Relaxed structures: Co8Ge3Si5

In Co8Ge3Si5, one Co atom in 16 (site 3 of 4) was replaced by Ni or Ir. All runs used one cell of 32 atoms, in which the atoms and the lattice relaxed.

Co8Ge3Si5 (R3), relaxed in r2SCAN (our DFT code):
{"group": "R3", "cell": {"a": 6.305, "c": 15.421}, "sites": [["Co", "3a", 0, 0, 0.067], ["Co", "3a", 0, 0, 0.5747], ["Co", "9b", 0.0943, 0.4021, 0.9786], ["Co", "9b", 0.0986, 0.407, 0.4745], ["Ge", "9b", 0.0446, 0.7686, 0.1928], ["Si", "3a", 0, 0, 0.4205], ["Si", "3a", 0, 0, 0.9209], ["Si", "9b", 0.0427, 0.7732, 0.693]]}

Co8Ge3Si5 (R3), relaxed in PBEsol (our DFT code):
{"group": "R3", "cell": {"a": 6.303, "c": 15.415}, "sites": [["Co", "3a", 0, 0, 0.0673], ["Co", "3a", 0, 0, 0.5746], ["Co", "9b", 0.0944, 0.402, 0.9786], ["Co", "9b", 0.0989, 0.4068, 0.4745], ["Ge", "9b", 0.0447, 0.7693, 0.1929], ["Si", "3a", 0, 0, 0.4206], ["Si", "3a", 0, 0, 0.9208], ["Si", "9b", 0.043, 0.773, 0.693]]}

Co8Ge3Si5 (R3), relaxed in SG4 (VASP):
{"group": "R3", "cell": {"a": 6.303, "c": 15.414}, "sites": [["Co", "3a", 0, 0, 0.0676], ["Co", "3a", 0, 0, 0.5747], ["Co", "9b", 0.0946, 0.4016, 0.9785], ["Co", "9b", 0.0991, 0.4066, 0.4744], ["Ge", "9b", 0.0444, 0.7691, 0.1928], ["Si", "3a", 0, 0, 0.4207], ["Si", "3a", 0, 0, 0.921], ["Si", "9b", 0.0426, 0.7727, 0.6929]]}

Co8Ge3Si5 (R3), relaxed in r2SCAN+rVV10 (our DFT code):
{"group": "R3", "cell": {"a": 6.291, "c": 15.385}, "sites": [["Co", "3a", 0, 0, 0.0674], ["Co", "3a", 0, 0, 0.5747], ["Co", "9b", 0.0946, 0.4018, 0.9785], ["Co", "9b", 0.0988, 0.4068, 0.4745], ["Ge", "9b", 0.0445, 0.7687, 0.1928], ["Si", "3a", 0, 0, 0.4206], ["Si", "3a", 0, 0, 0.921], ["Si", "9b", 0.0426, 0.773, 0.693]]}

Ni substituting for Co (site 3 of 4) in Co8Ge3Si5 (R3), 1 in 16, relaxed in r2SCAN (our DFT code):
32
Lattice="-6.3122 0.0007 -0.0003 3.1567 -5.4675 0.0023 3.1569 -1.8267 10.2809" pbc="T T T"
Si 0.981 -4.888 0.413
Si -1.568 -3.885 0.407
Si 0.579 -2.177 0.412
Co 3.157 -5.472 1.048
Si -3.16 -1.825 1.348
Co -0.661 -5.071 2.177
Co 1.559 -3.508 2.179
Co -0.9 -2.366 2.184
Ge 1.555 -5.716 2.972
Ge -2.569 -3.961 2.968
Ge 1.011 -1.27 2.974
Co -3.158 -1.826 3.725
Si 0 -3.642 3.924
Co -1.562 -5.326 4.805
Co 2.227 -4.162 4.807
Co -0.684 -1.444 4.834
Si 0.572 -5.795 5.52
Si -2.171 -3.083 5.527
Si 1.59 -2.057 5.549
Co -0.009 -3.638 6.193
Si 3.182 -5.445 6.475
Co -0.871 -6.015 7.316
Co 2.523 -3.243 7.317
Ni -1.597 -1.673 7.308
Ge 1.007 -4.888 8.126
Ge -1.596 -3.896 8.123
Ge 0.611 -2.146 8.121
Co 3.147 -5.482 8.84
Si -3.169 -1.836 9.084
Co -0.921 -2.346 9.937
Co -0.678 -5.101 9.955
Co 1.593 -3.511 9.96

Ni substituting for Co (site 3 of 4) in Co8Ge3Si5 (R3), 1 in 16, relaxed in PBEsol (our DFT code):
32
Lattice="-6.3097 0.0007 -0.0005 3.1555 -5.4663 0.0023 3.1559 -1.8261 10.2769" pbc="T T T"
Si 0.982 -4.887 0.413
Si -1.569 -3.886 0.406
Si 0.579 -2.174 0.411
Co 3.155 -5.471 1.05
Si -3.158 -1.824 1.347
Co -0.658 -5.071 2.176
Co 1.559 -3.505 2.178
Co -0.902 -2.367 2.182
Ge 1.559 -5.715 2.972
Ge -2.57 -3.963 2.967
Ge 1.009 -1.266 2.974
Co -3.156 -1.825 3.723
Si 0 -3.641 3.92
Co -1.562 -5.325 4.802
Co 2.226 -4.162 4.805
Co -0.683 -1.444 4.831
Si 0.572 -5.791 5.518
Si -2.169 -3.082 5.524
Si 1.588 -2.059 5.547
Co -0.009 -3.637 6.193
Si 3.18 -5.444 6.474
Co -0.873 -6.015 7.313
Co 2.524 -3.244 7.314
Ni -1.596 -1.67 7.305
Ge 1.006 -4.884 8.122
Ge -1.592 -3.897 8.121
Ge 0.609 -2.148 8.118
Co 3.145 -5.481 8.837
Si -3.166 -1.834 9.078
Co -0.676 -5.101 9.95
Co -0.921 -2.346 9.932
Co 1.593 -3.509 9.955

Ni substituting for Co (site 3 of 4) in Co8Ge3Si5 (R3), 1 in 16, relaxed in SG4 (VASP):
32
Lattice="-6.3097 0.0006 -0.0004 3.1554 -5.4663 0.0022 3.1558 -1.826 10.2756" pbc="T T T"
Si 0.981 -4.889 0.412
Si -1.569 -3.884 0.406
Si 0.581 -2.175 0.41
Co 3.155 -5.472 1.055
Si -3.158 -1.824 1.35
Co -0.656 -5.072 2.175
Co 1.559 -3.502 2.177
Co -0.905 -2.368 2.181
Ge 1.559 -5.713 2.971
Ge -2.569 -3.965 2.966
Ge 1.007 -1.266 2.973
Co -3.156 -1.826 3.723
Si 0 -3.641 3.922
Co -1.562 -5.322 4.8
Co 2.224 -4.163 4.803
Co -0.68 -1.446 4.829
Si 0.574 -5.792 5.517
Si -2.17 -3.083 5.522
Si 1.587 -2.057 5.545
Co -0.009 -3.637 6.196
Si 3.18 -5.445 6.476
Co -0.876 -6.016 7.311
Co 2.525 -3.245 7.312
Ni -1.596 -1.668 7.303
Ge 1.003 -4.884 8.121
Ge -1.592 -3.895 8.119
Ge 0.61 -2.148 8.117
Co 3.145 -5.48 8.838
Si -3.166 -1.834 9.079
Co -0.673 -5.103 9.948
Co -0.924 -2.347 9.93
Co 1.593 -3.506 9.953

Ni substituting for Co (site 3 of 4) in Co8Ge3Si5 (R3), 1 in 16, relaxed in HSE06 (our DFT code):
32
Lattice="-6.2846 0.0008 -0.0002 3.1429 -5.4431 0.0021 3.1428 -1.8185 10.2231" pbc="T T T"
Si 0.984 -4.864 0.415
Si -1.562 -3.878 0.407
Si 0.569 -2.163 0.416
Co 3.146 -5.45 1.02
Si -3.149 -1.818 1.336
Co -0.668 -5.045 2.167
Co 1.552 -3.505 2.171
Co -0.888 -2.353 2.184
Ge 1.552 -5.698 2.956
Ge -2.565 -3.944 2.951
Ge 1.012 -1.261 2.958
Co -3.142 -1.817 3.696
Si 0.002 -3.628 3.888
Co -1.557 -5.32 4.781
Co 2.232 -4.135 4.785
Co -0.694 -1.425 4.817
Si 0.563 -5.762 5.49
Si -2.155 -3.066 5.497
Si 1.582 -2.056 5.521
Co -0.012 -3.62 6.133
Si 3.169 -5.418 6.432
Co -0.854 -5.982 7.277
Co 2.506 -3.218 7.285
Ni -1.59 -1.675 7.277
Ge 1.007 -4.858 8.082
Ge -1.586 -3.886 8.078
Ge 0.603 -2.136 8.075
Co 3.132 -5.458 8.777
Si -3.158 -1.826 9.025
Co -0.694 -5.068 9.903
Co 1.582 -3.515 9.916
Co -0.899 -2.327 9.885

Ir substituting for Co (site 3 of 4) in Co8Ge3Si5 (R3), 1 in 16, relaxed in r2SCAN (our DFT code):
32
Lattice="-6.3385 -0.0003 -0.0003 3.169 -5.4934 -0.0005 3.1696 -1.8298 10.3507" pbc="T T T"
Si 0.979 -4.904 0.44
Si -1.571 -3.899 0.423
Si 0.582 -2.181 0.423
Co 3.169 -5.492 1.052
Si -3.168 -1.832 1.363
Co -0.667 -5.087 2.201
Co 1.567 -3.524 2.195
Co -0.905 -2.373 2.186
Ge 1.561 -5.739 2.983
Ge -2.583 -3.98 2.973
Ge 1.016 -1.272 2.988
Co -3.168 -1.831 3.733
Si 0 -3.655 3.929
Co -1.572 -5.359 4.827
Co 2.249 -4.178 4.823
Co -0.661 -1.45 4.797
Si 0.571 -5.815 5.528
Si -2.169 -3.107 5.491
Si 1.594 -2.072 5.571
Co 0.014 -3.672 6.179
Si 3.197 -5.457 6.505
Co -0.918 -6.028 7.361
Co 2.487 -3.272 7.354
Ir -1.598 -1.712 7.363
Ge 0.991 -4.87 8.19
Ge -1.623 -3.986 8.216
Ge 0.664 -2.123 8.229
Co 3.156 -5.491 8.97
Si -3.209 -1.818 9.169
Co -0.672 -5.124 10.043
Co 1.598 -3.513 10.039
Co -0.911 -2.358 10.054

Ir substituting for Co (site 3 of 4) in Co8Ge3Si5 (R3), 1 in 16, relaxed in PBEsol (our DFT code):
32
Lattice="-6.3349 0.0004 -0.0005 3.1678 -5.4917 -0.0001 3.1684 -1.8299 10.3431" pbc="T T T"
Si 0.981 -4.903 0.439
Si -1.573 -3.9 0.42
Si 0.582 -2.178 0.423
Co 3.167 -5.491 1.055
Si -3.167 -1.831 1.362
Co -0.665 -5.086 2.198
Co 1.565 -3.52 2.194
Co -0.907 -2.373 2.185
Ge 1.564 -5.737 2.982
Ge -2.584 -3.981 2.972
Ge 1.014 -1.268 2.988
Co -3.167 -1.83 3.729
Si 0 -3.653 3.926
Co -1.571 -5.355 4.822
Co 2.245 -4.176 4.819
Co -0.661 -1.451 4.794
Si 0.571 -5.81 5.526
Si -2.167 -3.107 5.49
Si 1.592 -2.071 5.57
Co 0.013 -3.669 6.184
Si 3.195 -5.456 6.501
Co 2.493 -3.272 7.349
Co -0.915 -6.029 7.356
Ir -1.597 -1.707 7.356
Ge 0.992 -4.866 8.184
Ge -1.615 -3.984 8.208
Ge 0.662 -2.128 8.22
Co 3.156 -5.491 8.959
Si -3.204 -1.819 9.16
Co -0.671 -5.123 10.035
Co 1.598 -3.513 10.031
Co -0.91 -2.359 10.041

Ir substituting for Co (site 3 of 4) in Co8Ge3Si5 (R3), 1 in 16, relaxed in SG4 (VASP):
32
Lattice="-6.3348 0.0004 -0.0006 3.1677 -5.4919 0.0002 3.1684 -1.8307 10.3396" pbc="T T T"
Si 0.979 -4.906 0.438
Si -1.573 -3.898 0.419
Si 0.584 -2.179 0.422
Co 3.166 -5.492 1.062
Si -3.168 -1.831 1.364
Co -0.662 -5.089 2.196
Co 1.565 -3.517 2.193
Co -0.91 -2.375 2.184
Ge 1.564 -5.736 2.981
Ge -2.583 -3.983 2.97
Ge 1.012 -1.269 2.986
Co -3.167 -1.83 3.729
Si 0 -3.654 3.929
Co -1.57 -5.352 4.819
Co 2.241 -4.177 4.816
Co -0.659 -1.453 4.792
Si 0.573 -5.81 5.523
Si -2.17 -3.108 5.488
Si 1.592 -2.068 5.567
Co 0.013 -3.668 6.191
Si 3.196 -5.456 6.502
Co 2.499 -3.274 7.345
Co -0.916 -6.032 7.352
Ir -1.596 -1.704 7.353
Ge 0.991 -4.867 8.181
Ge -1.613 -3.983 8.204
Ge 0.664 -2.132 8.214
Co 3.157 -5.493 8.956
Si -3.203 -1.82 9.161
Co -0.668 -5.127 10.031
Co 1.599 -3.511 10.027
Co -0.914 -2.361 10.035

Ir substituting for Co (site 3 of 4) in Co8Ge3Si5 (R3), 1 in 16, relaxed in r2SCAN+rVV10 (our DFT code):
32
Lattice="-6.3239 -0.0003 -0.0004 3.1616 -5.4809 -0.0003 3.1626 -1.8258 10.3252" pbc="T T T"
Si 0.976 -4.894 0.438
Si -1.568 -3.89 0.421
Si 0.582 -2.176 0.422
Co 3.161 -5.48 1.055
Si -3.162 -1.828 1.361
Co -0.663 -5.078 2.195
Co 1.563 -3.514 2.189
Co -0.906 -2.369 2.181
Ge 1.558 -5.725 2.975
Ge -2.577 -3.972 2.966
Ge 1.013 -1.269 2.981
Co -3.161 -1.827 3.725
Si 0 -3.647 3.922
Co -1.568 -5.343 4.812
Co 2.24 -4.17 4.809
Co -0.657 -1.449 4.784
Si 0.57 -5.801 5.514
Si -2.165 -3.101 5.477
Si 1.59 -2.066 5.558
Co 0.014 -3.663 6.173
Si 3.191 -5.444 6.49
Co -0.916 -6.016 7.342
Co 2.486 -3.267 7.335
Ir -1.593 -1.705 7.344
Ge 0.988 -4.858 8.17
Ge -1.617 -3.976 8.195
Ge 0.664 -2.12 8.207
Co 3.15 -5.479 8.948
Si -3.201 -1.815 9.148
Co -0.668 -5.114 10.017
Co 1.594 -3.503 10.013
Co -0.912 -2.355 10.025

Ir substituting for Co (site 3 of 4) in Co8Ge3Si5 (R3), 1 in 16, relaxed in HSE06 (our DFT code):
32
Lattice="-6.3118 -0.0048 -0.0025 3.1518 -5.4616 0.0002 3.1586 -1.817 10.3036" pbc="T T T"
Si 0.975 -4.874 0.446
Si -1.569 -3.886 0.423
Si 0.57 -2.165 0.429
Co 3.15 -5.46 1.028
Si -3.157 -1.824 1.349
Co -0.675 -5.055 2.196
Co 1.558 -3.514 2.189
Co -0.892 -2.356 2.181
Ge 1.554 -5.714 2.968
Ge -2.582 -3.963 2.955
Ge 1.014 -1.257 2.978
Co -3.155 -1.824 3.7
Si -0.001 -3.639 3.893
Co -1.566 -5.351 4.812
Co 2.256 -4.151 4.808
Co -0.672 -1.434 4.784
Si 0.558 -5.778 5.501
Si -2.153 -3.095 5.451
Si 1.592 -2.066 5.546
Co 0.017 -3.639 6.118
Si 3.186 -5.423 6.471
Co -0.9 -5.993 7.341
Co 2.465 -3.234 7.326
Ir -1.596 -1.721 7.325
Ge 0.994 -4.837 8.155
Ge -1.615 -3.974 8.189
Ge 0.657 -2.107 8.203
Co 3.144 -5.456 8.921
Si -3.198 -1.81 9.123
Co -0.683 -5.09 10.003
Co 1.591 -3.507 9.997
Co -0.892 -2.337 10.013
